Crystal record: Sn4S7O (P1)

This crystal was built from SnO2 (Pnnm) by relaxing it anew from a structure of space group Pbcn, then replacing 87.5% of the O by S in an ordered pattern.

Method
We optimised the atoms and lattice with plane-wave PBE. For comparison we relaxed it with the machine-learned potential MACE-MPA-0+D3(BJ).

Computing times, on virtual CPUs of a shared Intel Xeon (Granite Rapids) server
Method | k-points | One run
PBE | 5×4×5 | 4.4 min on 1 CPU
r2SCAN | 5×4×5 | 7 min on 2 CPUs
MACE-MPA-0+D3(BJ) | n/a | under 1 s on 1 CPU
One run is the wall time to compute the 12-atom cell from scratch, at fixed geometry with those k-points, plus any analysis of its bands, orbitals and charges, which differs between methods.

The formation energy's elemental references include the S8 molecule.

Structure
The crystal is triclinic (P1). Its primitive cell in extended XYZ format, in Å:
12
Lattice="5.7735 -0.0047 0.0143 -0.0064 7.2369 0.0585 0.017 0.0538 6.2208" pbc="T T T"
S 4.406 4.242 0.38
S 1.519 6.57 5.985
S 4.356 6.499 3.757
S 1.265 4.261 2.711
S 4.142 2.678 3.647
S 1.443 0.747 2.675
S 4.282 0.806 0.241
O 1.69 2.925 5.802
Sn 2.864 4.62 4.623
Sn 5.527 6.236 1.627
Sn 2.763 2.613 1.434
Sn 0.446 1.521 4.881

Stability
At 0 K, MACE-MPA-0+D3(BJ) finds no imaginary vibration in a supercell of 48 atoms. Its PBE energy of mixing from SnO2 and SnS2 in the Pbcn structure is +61 meV/atom.

Properties
Property | PBE | MACE-MPA-0+D3(BJ)
Formation energy (eV/atom) | −0.320 | −0.514
Volume per atom (Å³) | 21.66 | 20.55
Bulk modulus (GPa) | n/a | 72

It has no band gap in PBE.